Relaxed structures: GaN

A uniaxial stress strained GaN along [111]. Positive strain is tensile. The atoms and the rest of the lattice relaxed, so that the only stress is the imposed one.

GaN (F-43m), relaxed in WC (GPAW):
{"group": "F-43m", "cell": {"a": 4.558}, "sites": [["Ga", "4a", 0, 0, 0], ["N", "4c", 0.25, 0.25, 0.25]]}

GaN (F-43m), relaxed in MS-B86bl (VASP):
{"group": "F-43m", "cell": {"a": 4.508}, "sites": [["Ga", "4a", 0, 0, 0], ["N", "4c", 0.25, 0.25, 0.25]]}

GaN (F-43m), -3% uniaxial strain along [111], relaxed in r2SCAN (VASP):
{"group": "R3m", "cell": {"a": 3.205, "c": 7.571}, "sites": [["Ga", "3a", 0, 0, 0.002], ["N", "3a", 0, 0, 0.748]]}

GaN (F-43m), -3% uniaxial strain along [111], relaxed in PBEsol (Quantum ESPRESSO):
{"group": "R3m", "cell": {"a": 3.201, "c": 7.559}, "sites": [["Ga", "3a", 0, 0, 0.9979], ["N", "3a", 0, 0, 0.2521]]}

GaN (F-43m), -3% uniaxial strain along [111], relaxed in WC (GPAW):
{"group": "R3m", "cell": {"a": 3.245, "c": 7.657}, "sites": [["Ga", "3a", 0, 0, 0.9977], ["N", "3a", 0, 0, 0.2523]]}

GaN (F-43m), -3% uniaxial strain along [111], relaxed in MS-B86bl (VASP):
{"group": "R3m", "cell": {"a": 3.211, "c": 7.573}, "sites": [["Ga", "3a", 0, 0, 0.9981], ["N", "3a", 0, 0, 0.2519]]}

GaN (F-43m), -3% uniaxial strain along [111], relaxed in LDA (SIESTA):
{"group": "R3m", "cell": {"a": 3.18, "c": 7.511}, "sites": [["Ga", "3a", 0, 0, 0.9978], ["N", "3a", 0, 0, 0.2522]]}

GaN (F-43m), -1.5% uniaxial strain along [111], relaxed in r2SCAN (VASP):
{"group": "R3m", "cell": {"a": 3.195, "c": 7.688}, "sites": [["Ga", "3a", 0, 0, 0.9991], ["N", "3a", 0, 0, 0.2509]]}

GaN (F-43m), -1.5% uniaxial strain along [111], relaxed in PBEsol (Quantum ESPRESSO):
{"group": "R3m", "cell": {"a": 3.191, "c": 7.676}, "sites": [["Ga", "3a", 0, 0, 0.999], ["N", "3a", 0, 0, 0.251]]}

GaN (F-43m), -1.5% uniaxial strain along [111], relaxed in WC (GPAW):
{"group": "R3m", "cell": {"a": 3.233, "c": 7.776}, "sites": [["Ga", "3a", 0, 0, 0.9989], ["N", "3a", 0, 0, 0.2511]]}

GaN (F-43m), -1.5% uniaxial strain along [111], relaxed in MS-B86bl (VASP):
{"group": "R3m", "cell": {"a": 3.199, "c": 7.69}, "sites": [["Ga", "3a", 0, 0, 0.9991], ["N", "3a", 0, 0, 0.2509]]}

GaN (F-43m), -1.5% uniaxial strain along [111], relaxed in LDA (SIESTA):
{"group": "R3m", "cell": {"a": 3.17, "c": 7.627}, "sites": [["Ga", "3a", 0, 0, 0.999], ["N", "3a", 0, 0, 0.251]]}

GaN (F-43m), +1.5% uniaxial strain along [111], relaxed in WC (GPAW):
{"group": "R3m", "cell": {"a": 3.213, "c": 8.013}, "sites": [["Ga", "3a", 0, 0, 0.0009], ["N", "3a", 0, 0, 0.2491]]}

GaN (F-43m), +1.5% uniaxial strain along [111], relaxed in MS-B86bl (VASP):
{"group": "R3m", "cell": {"a": 3.179, "c": 7.924}, "sites": [["Ga", "3a", 0, 0, 0.0012], ["N", "3a", 0, 0, 0.2488]]}

GaN (F-43m), +1.5% uniaxial strain along [111], relaxed in LDA (SIESTA):
{"group": "R3m", "cell": {"a": 3.153, "c": 7.859}, "sites": [["Ga", "3a", 0, 0, 0.9991], ["N", "3a", 0, 0, 0.7509]]}

GaN (F-43m), +3% uniaxial strain along [111], relaxed in r2SCAN (VASP):
{"group": "R3m", "cell": {"a": 3.171, "c": 8.039}, "sites": [["Ga", "3a", 0, 0, 0.0015], ["N", "3a", 0, 0, 0.2485]]}

GaN (F-43m), +3% uniaxial strain along [111], relaxed in PBEsol (Quantum ESPRESSO):
{"group": "R3m", "cell": {"a": 3.166, "c": 8.027}, "sites": [["Ga", "3a", 0, 0, 0.0015], ["N", "3a", 0, 0, 0.2485]]}

GaN (F-43m), +3% uniaxial strain along [111], relaxed in WC (GPAW):
{"group": "R3m", "cell": {"a": 3.204, "c": 8.131}, "sites": [["Ga", "3a", 0, 0, 0.0017], ["N", "3a", 0, 0, 0.2483]]}

GaN (F-43m), +3% uniaxial strain along [111], relaxed in MS-B86bl (VASP):
{"group": "R3m", "cell": {"a": 3.173, "c": 8.041}, "sites": [["Ga", "3a", 0, 0, 0.0013], ["N", "3a", 0, 0, 0.2487]]}

GaN (F-43m), +3% uniaxial strain along [111], relaxed in LDA (SIESTA):
{"group": "R3m", "cell": {"a": 3.145, "c": 7.975}, "sites": [["Ga", "3a", 0, 0, 0.9984], ["N", "3a", 0, 0, 0.7516]]}

GaN (F-43m), +3% uniaxial strain along [111], other dimensions held, relaxed in r2SCAN (VASP):
{"group": "R3m", "cell": {"a": 3.186, "c": 8.039}, "sites": [["Ga", "3a", 0, 0, 0.9989], ["N", "3a", 0, 0, 0.7511]]}

GaN (F-43m), +3% uniaxial strain along [111], other dimensions held, relaxed in PBEsol (Quantum ESPRESSO):
{"group": "R3m", "cell": {"a": 3.182, "c": 8.027}, "sites": [["Ga", "3a", 0, 0, 0.9988], ["N", "3a", 0, 0, 0.7512]]}

GaN (F-43m), +3% uniaxial strain along [111], other dimensions held, relaxed in WC (GPAW):
{"group": "R3m", "cell": {"a": 3.223, "c": 8.131}, "sites": [["Ga", "3a", 0, 0, 0.9986], ["N", "3a", 0, 0, 0.7514]]}

GaN (F-43m), +3% uniaxial strain along [111], other dimensions held, relaxed in MS-B86bl (VASP):
{"group": "R3m", "cell": {"a": 3.187, "c": 8.041}, "sites": [["Ga", "3a", 0, 0, 0.0011], ["N", "3a", 0, 0, 0.2489]]}

GaN (F-43m), +3% uniaxial strain along [111], other dimensions held, relaxed in LDA (SIESTA):
{"group": "R3m", "cell": {"a": 3.161, "c": 7.975}, "sites": [["Ga", "3a", 0, 0, 0.9987], ["N", "3a", 0, 0, 0.7513]]}
